Crystal record: SrAgCu2 (R-3m)

The starting structure is a calculated one from the Alexandria database (agm003167234).

r2SCAN: meta-GGA DFT (our DFT code), gave the structure
PBEsol: plane-wave DFT (our DFT code), relaxed for itself

Computing times, on virtual CPUs of a shared AMD EPYC server
Method | k-points | One run
r2SCAN (our DFT code) | 9×9×9 | 46 s on 1 CPU
PBEsol (our DFT code) | 9×9×9 | 25 s on 1 CPU
r2SCAN+SOC (VASP) | 9×9×9 | not given
mBEEF (VASP) | 9×9×9 | not given
HSE06 (our DFT code) | 7×7×7 | 35 s on 4 CPUs
sX-LDA (VASP) | 8×8×8 | not given
One run is the wall time to compute the 4-atom cell from scratch, at fixed geometry with those k-points, plus any analysis of its bands, orbitals and charges, which differs between methods. sX-LDA (VASP) takes its exact exchange from every second k-point along each axis.

The plasma energy is the unscreened one, from the bands' slopes on the Fermi surface, which was sampled on a fine grid of its own, and not on the k-mesh. It is not the plasmon's energy, which is shifted by transitions between bands. Among metals that have been measured, Drude fits to optical data mostly come within 10% of such values for simple and noble metals. They are up to about 40% lower for transition metals and their compounds, and lower still for strongly correlated ones. The mean over directions is a root mean square, and can be far from the value in any one direction: here the values in the basal plane and along c differ by a factor of up to 1.8. The resistivity is only the part that phonons cause in a perfect, ordered crystal, by the Boltzmann equation with harmonic phonons and no thermal expansion. In tests, half of 74 compounds measured 1.1 to 2 times r2SCAN's value, or 1.2 to 2.1 times PBEsol's, in part from their defects. A quarter measured more, carbides often several times as much, and a few about a third less than was computed. The mean over directions is the inverse of the mean conductivity, and is near a polycrystal's value.

The crystal is trigonal (R-3m). Its primitive cell in JSON:
{"lattice_angstrom": [[3.8015, -2.1948, 0.0183], [3.8015, 2.1948, 0.0183], [-2.5593, 0.0, 5.1953]], "species": ["Cu", "Cu", "Sr", "Ag"], "fractional": [[0.1917, 0.1917, 0.5751], [0.8083, 0.8083, 0.4249], [0.0, 0.0, 0.0], [0.5, 0.5, 0.5]]}

Formation energy (eV/atom): r2SCAN gives −0.053, PBEsol gives −0.038
Volume per atom (Å³): r2SCAN gives 21.73, PBEsol gives 21.06
Resistivity from phonons at 300 K (mean over directions), in μΩ cm: r2SCAN gives 12.6, PBEsol gives 10.6
Drude plasma energy (mean over directions), in eV: r2SCAN gives 5.37, PBEsol gives 5.52

It has no band gap in r2SCAN. It has none in HSE06 or sX-LDA either.

At 0 K, r2SCAN finds no imaginary vibration in a supercell of 256 atoms.